Relaxed structures: Ti5Pd

Films of Ti5Pd with (100) faces were cut to different thicknesses. Each has the bulk's composition, and bare surfaces. Indices refer to the conventional cell of the ordered crystal (Cmmm). On the cubic axes of the simpler crystal in which Ti and Pd aren't told apart, (100) is of the type {110}. The in-plane lattice was held at the bulk's, and all atoms relaxed.

The (100) surface of Ti5Pd (Cmmm), 4.4 Å film, relaxed in r2SCAN:
12
Lattice="3.2393 0 0 0 13.8225 0 0 0 15.1863" pbc="T T F"
Ti 0.001 2.15 6.385
Ti 0.001 11.672 6.385
Pd 1.62 0 6.524
Ti 1.62 4.506 6.699
Ti 0.001 6.911 6.72
Ti 1.62 9.317 6.699
Ti 0.001 0 8.466
Ti 1.62 2.406 8.487
Ti 1.62 11.417 8.487
Pd 1.62 6.911 8.662
Ti 0.001 4.761 8.801
Ti 0.001 9.062 8.801

The (100) surface of Ti5Pd (Cmmm), 4.4 Å film, relaxed in PBEsol:
12
Lattice="3.2132 0 0 0 13.6348 0 0 0 15.1863" pbc="T T F"
Ti 0.001 2.147 6.416
Ti 0.001 11.488 6.416
Pd 1.607 0 6.584
Ti 1.607 4.456 6.698
Ti 0.001 6.817 6.662
Ti 1.607 9.178 6.698
Ti 0.001 0 8.525
Ti 1.607 2.361 8.488
Ti 1.607 11.274 8.488
Pd 1.607 6.817 8.602
Ti 0.001 4.671 8.77
Ti 0.001 8.964 8.77

The (100) surface of Ti5Pd (Cmmm), 6.6 Å film, relaxed in r2SCAN:
18
Lattice="3.2393 0 0 0 13.8225 0 0 0 17.3726" pbc="T T F"
Ti 0.001 2.184 6.481
Ti 0.001 6.911 6.54
Ti 0.001 11.638 6.481
Ti 1.62 4.505 6.555
Ti 1.62 9.317 6.555
Pd 1.62 0 6.713
Ti 0.001 0 8.686
Ti 1.62 2.483 8.686
Ti 0.001 4.748 8.686
Pd 1.62 6.911 8.686
Ti 0.001 9.075 8.686
Ti 1.62 11.339 8.686
Pd 1.62 0 10.66
Ti 1.62 4.505 10.818
Ti 0.001 6.911 10.833
Ti 1.62 9.317 10.818
Ti 0.001 2.184 10.892
Ti 0.001 11.638 10.892

The (100) surface of Ti5Pd (Cmmm), 6.6 Å film, relaxed in PBEsol:
18
Lattice="3.2132 0 0 0 13.6348 0 0 0 17.3726" pbc="T T F"
Ti 0.001 2.184 6.516
Ti 0.001 6.817 6.547
Ti 0.001 11.451 6.516
Ti 1.607 4.463 6.588
Ti 1.607 9.172 6.588
Pd 1.607 0 6.719
Ti 0.001 0 8.686
Ti 1.607 2.43 8.686
Ti 0.001 4.672 8.686
Pd 1.607 6.817 8.686
Ti 0.001 8.962 8.686
Ti 1.607 11.205 8.686
Pd 1.607 0 10.653
Ti 1.607 4.463 10.784
Ti 0.001 6.817 10.826
Ti 1.607 9.172 10.784
Ti 0.001 2.184 10.856
Ti 0.001 11.451 10.856

The (100) surface of Ti5Pd (Cmmm), 8.7 Å film, relaxed in r2SCAN:
24
Lattice="3.2393 0 0 0 13.8225 0 0 0 19.5589" pbc="T T F"
Ti 0.001 2.194 6.307
Ti 0.001 11.628 6.307
Pd 1.621 0 6.508
Ti 1.621 4.541 6.621
Ti 1.621 9.282 6.621
Ti 0.001 6.911 6.765
Ti 1.621 2.44 8.444
Ti 1.621 11.383 8.444
Ti 0.001 0 8.467
Ti 0.001 4.682 8.802
Ti 0.001 9.14 8.802
Pd 1.621 6.911 8.88
Pd 1.621 0 10.679
Ti 0.001 2.229 10.757
Ti 0.001 11.593 10.757
Ti 1.621 4.472 11.115
Ti 0.001 6.911 11.092
Ti 1.621 9.351 11.115
Ti 0.001 0 12.794
Ti 1.621 2.371 12.937
Ti 1.621 11.452 12.937
Pd 1.621 6.911 13.051
Ti 0.001 4.717 13.252
Ti 0.001 9.106 13.252

The (100) surface of Ti5Pd (Cmmm), 8.7 Å film, relaxed in PBEsol:
24
Lattice="3.2132 0 0 0 13.6348 0 0 0 19.5589" pbc="T T F"
Ti 0.001 2.195 6.363
Ti 0.001 11.44 6.363
Pd 1.608 0 6.534
Ti 1.608 4.501 6.673
Ti 1.608 9.133 6.673
Ti 0.001 6.817 6.751
Ti 0.001 0 8.487
Ti 1.608 2.4 8.477
Ti 1.608 11.235 8.477
Ti 0.001 4.629 8.813
Ti 0.001 9.006 8.813
Pd 1.608 6.817 8.879
Pd 1.608 0 10.68
Ti 0.001 2.189 10.746
Ti 0.001 11.446 10.746
Ti 1.608 4.417 11.082
Ti 0.001 6.817 11.072
Ti 1.608 9.218 11.082
Ti 0.001 0 12.808
Ti 1.608 2.316 12.886
Ti 1.608 11.319 12.886
Pd 1.608 6.817 13.025
Ti 0.001 4.622 13.196
Ti 0.001 9.012 13.196
